Relaxed structures: Fe2Pt4Ni5

One point defect at a time was put into Fe2Pt4Ni5: Ni vacancy (next to 3 Fe, 5 Ni and 4 Pt); Pt vacancy (next to 1 Fe, 7 Ni and 4 Pt). The perfect cell has 33 atoms. Its lattice was held, and the atoms relaxed.

Fe2Pt4Ni5 (C2/m), spin-polarized, relaxed in PBEsol:
{"group": "C2/m", "cell": {"a": 13.299, "b": 3.695, "c": 5.719, "beta": 103.34}, "sites": [["Fe", "4i", 0.0974, 0, 0.4492], ["Ni", "2a", 0, 0, 0], ["Ni", "4i", 0.1367, 0.5, 0.191], ["Ni", "4i", 0.2284, 0.5, 0.6236], ["Pt", "4i", 0.042, 0.5, 0.7304], ["Pt", "4i", 0.1829, 0, 0.9046]]}

Fe2Pt4Ni5 (started in C2/m), spin-polarized, relaxed in r2SCAN:
{"group": "P-1", "cell": {"a": 3.723, "b": 5.771, "c": 6.965, "alpha": 76.98, "beta": 74.5, "gamma": 90.0}, "sites": [["Fe", "2i", 0.0984, 0.4492, 0.8032], ["Ni", "1a", 0, 0, 0], ["Ni", "2i", 0.2719, 0.3755, 0.4561], ["Ni", "2i", 0.363, 0.8102, 0.2739], ["Pt", "2i", 0.1829, 0.9036, 0.634], ["Pt", "2i", 0.4587, 0.2678, 0.0829]]}

A neutral Ni vacancy (next to 3 Fe, 5 Ni and 4 Pt) in Fe2Pt4Ni5 (C2/m), 33-atom cell, spin-polarized, relaxed in PBEsol:
32
Lattice="-1.324 -3.6955 5.5641 6.6495 -1.8477 0.0049 -1.324 7.391 5.5641" pbc="T T T"
Pt 5.717 -0.001 1.503
Fe 0.798 -0.003 2.466
Fe 4.632 -1.841 3.062
Fe 4.616 1.833 3.076
Ni 2.225 -1.852 3.479
Ni 2.224 1.844 3.457
Pt -0.407 -1.838 4.055
Pt -0.415 1.838 4.052
Ni 3.748 -3.693 4.522
Ni 3.741 -0.012 4.471
Ni 3.757 3.705 4.501
Pt 1.245 0 5.017
Pt 1.234 3.694 5.038
Pt 1.22 -3.695 5.085
Ni -1.324 -3.686 5.565
Ni 5.312 -1.846 5.565
Ni -1.323 3.684 5.562
Pt 2.747 -1.865 6.128
Pt 2.773 1.846 6.086
Pt 2.753 5.562 6.126
Ni 0.227 -1.82 6.621
Ni 0.241 1.844 6.627
Ni 0.241 5.519 6.625
Pt 4.408 -0.003 7.07
Pt 4.413 3.7 7.059
Ni 1.785 -0.002 7.655
Ni 1.793 3.702 7.662
Fe -0.626 0 8.07
Fe -0.618 3.697 8.089
Fe 3.301 1.853 8.63
Ni 0.884 1.854 9.047
Pt -1.735 1.847 9.627

A neutral Ni vacancy (next to 3 Fe, 5 Ni and 4 Pt) in Fe2Pt4Ni5 (C2/m), 33-atom cell, spin-polarized, relaxed in r2SCAN:
32
Lattice="-1.345 -3.7231 5.6118 6.7112 -1.8616 -0.0055 -1.345 7.4463 5.6118" pbc="T T T"
Ni 0.024 0.001 0.015
Pt 5.793 0.002 1.482
Fe 0.801 -0.006 2.488
Fe 4.655 -1.853 3.067
Fe 4.637 1.846 3.083
Ni 2.235 -1.864 3.529
Ni 2.229 1.857 3.51
Pt -0.424 -1.858 4.1
Pt -0.454 1.857 4.092
Ni 3.733 -0.008 4.501
Ni 3.783 3.723 4.538
Ni 3.779 -3.713 4.558
Pt 1.244 0.003 5.046
Pt 1.242 -3.727 5.122
Pt 1.237 3.722 5.07
Ni 5.35 -1.852 5.597
Ni 5.361 1.85 5.596
Pt 2.777 1.86 6.141
Pt 2.767 -1.871 6.174
Pt 2.786 5.594 6.165
Ni 0.244 -1.835 6.681
Ni 0.231 1.858 6.669
Ni 0.252 5.566 6.678
Pt 4.446 0.005 7.117
Pt 4.459 3.715 7.101
Ni 1.784 -0.01 7.709
Ni 1.799 3.737 7.713
Fe -0.641 0.005 8.13
Fe -0.622 3.723 8.158
Fe 3.302 1.868 8.703
Ni 0.874 1.865 9.118
Pt -1.77 1.863 9.719

A neutral Pt vacancy (next to 1 Fe, 7 Ni and 4 Pt) in Fe2Pt4Ni5 (C2/m), 33-atom cell, spin-polarized, relaxed in PBEsol:
32
Lattice="-1.324 -3.6955 5.5641 6.6495 -1.8477 0.0049 -1.324 7.391 5.5641" pbc="T T T"
Pt 5.721 0.022 1.511
Ni 3.113 0.013 2.095
Fe 0.711 0.013 2.485
Fe 4.632 -1.847 3.07
Fe 4.632 1.817 3.076
Ni 2.218 -1.832 3.479
Ni 2.211 1.827 3.491
Pt -0.336 -1.737 4.093
Pt -0.339 1.738 4.098
Ni 3.77 -3.663 4.514
Ni 3.756 -0.004 4.509
Ni 3.754 3.671 4.509
Pt 1.228 -3.665 5.034
Pt 1.224 3.664 5.043
Ni 5.31 1.815 5.547
Ni 5.328 -5.515 5.553
Ni -1.326 0.004 5.59
Pt 2.702 -1.76 6.049
Pt 2.701 1.758 6.054
Pt 2.774 5.545 6.091
Ni 0.254 -1.785 6.615
Ni 0.239 1.788 6.624
Ni 0.249 5.546 6.623
Pt 4.385 0.001 7.075
Pt 4.409 3.674 7.065
Ni 1.796 3.68 7.648
Ni 1.772 -0.001 7.66
Fe -0.632 -0.011 8.08
Fe -0.614 3.692 8.058
Fe 3.317 1.881 8.64
Ni 0.889 1.846 9.05
Pt -1.733 1.847 9.636

A neutral Pt vacancy (next to 1 Fe, 7 Ni and 4 Pt) in Fe2Pt4Ni5 (C2/m), 33-atom cell, spin-polarized, relaxed in r2SCAN:
32
Lattice="-1.345 -3.7231 5.6118 6.7112 -1.8616 -0.0055 -1.345 7.4463 5.6118" pbc="T T T"
Pt 5.789 0.015 1.498
Ni 3.143 0.006 2.12
Fe 0.732 0.012 2.526
Fe 4.663 -1.857 3.092
Fe 4.66 1.82 3.097
Ni 2.231 -1.866 3.516
Ni 2.23 1.867 3.525
Pt -0.354 -1.745 4.129
Pt -0.345 1.745 4.134
Ni 3.792 -3.687 4.546
Ni 3.757 3.694 4.528
Ni 3.791 -0.006 4.559
Pt 1.228 -3.69 5.066
Pt 1.222 3.694 5.081
Ni 5.362 -5.554 5.578
Ni 5.34 1.824 5.579
Ni -1.327 0.007 5.652
Pt 2.724 -1.789 6.102
Pt 2.715 1.782 6.103
Pt 2.784 5.588 6.142
Ni 0.261 -1.794 6.662
Ni 0.24 1.792 6.669
Ni 0.244 5.594 6.677
Pt 4.417 0.003 7.121
Pt 4.45 3.703 7.101
Ni 1.772 0.003 7.682
Ni 1.803 3.712 7.701
Fe -0.643 -0.009 8.145
Fe -0.623 3.716 8.119
Fe 3.32 1.902 8.704
Ni 0.875 1.858 9.13
Pt -1.785 1.862 9.735
